Tetragonal YSc2SnC from first principles

YSc2SnC was derived from YSc2AlC (P4/mmm) by replacing Al by Sn.

We optimised the atoms and lattice with plane-wave r2SCAN in our DFT code, keeping the symmetry. For comparison we relaxed it with the hybrid HSE06 (our DFT code), PBEsol (our DFT code) and the machine-learned potential MACE-MPA-0.

Computing times, on virtual CPUs of a shared AMD EPYC server
Method | k-points | One run
r2SCAN (our DFT code) | 9×9×8 | 40 s on 1 CPU
r2SCAN (VASP) | 9×9×8 | not given
PBEsol (our DFT code) | 9×9×8 | 28 s on 1 CPU
LAK (VASP) | 9×9×8 | not given
r2SCAN-L (VASP) | 9×9×8 | not given
HSE06 (our DFT code) | 7×7×7 | 49 s on 4 CPUs
MACE-MPA-0 | n/a | under 1 s on 1 CPU
One run is the wall time to compute the 5-atom cell from scratch, at fixed geometry with those k-points, plus any analysis of its bands, orbitals and charges, which differs between methods.

The formation energy's elemental references include diamond-cubic C. HSE06 tends to make a metal's bands too wide and its moments too large, so a GGA is often nearer to measurement. The density of states is a broadened average over interpolated bands, and can be 20% or more from the value at the Fermi level itself.

Property | r2SCAN | HSE06 | PBEsol | MACE-MPA-0
Formation energy (eV/atom) | −0.879 | −0.851 | −0.799 | −0.752
Volume per atom (Å³) | 20.17 | 20.04 | 19.58 | 20.24
Bulk modulus (GPa) | 99 | 101 | 101 | 91
Density of states at E_F (states/eV per atom) | 0.48 | 0.41 | 0.48 | n/a
Shear modulus (GPa) | 79 | 82 | 78 | 68
Debye temperature from elasticity (K) | 474 | 482 | 471 | 442
Highest phonon at Γ (cm⁻¹) | n/a | 500 | 503 | 377

It has no band gap in r2SCAN, and the states at the Fermi level are mainly Sc d and Y d. It has none in HSE06 either.

At 0 K, PBEsol finds no imaginary vibration at the zone centre.

The crystal is tetragonal (P4/mmm). Its primitive cell in fractional coordinates:
a, b, c = 4.565, 4.565, 4.839 Å; α, β, γ = 90°, 90°, 90°
C 0 0 0.5
Sn 0.5 0.5 0
Sc 0 0.5 0.5
Sc 0.5 0 0.5
Y 0 0 0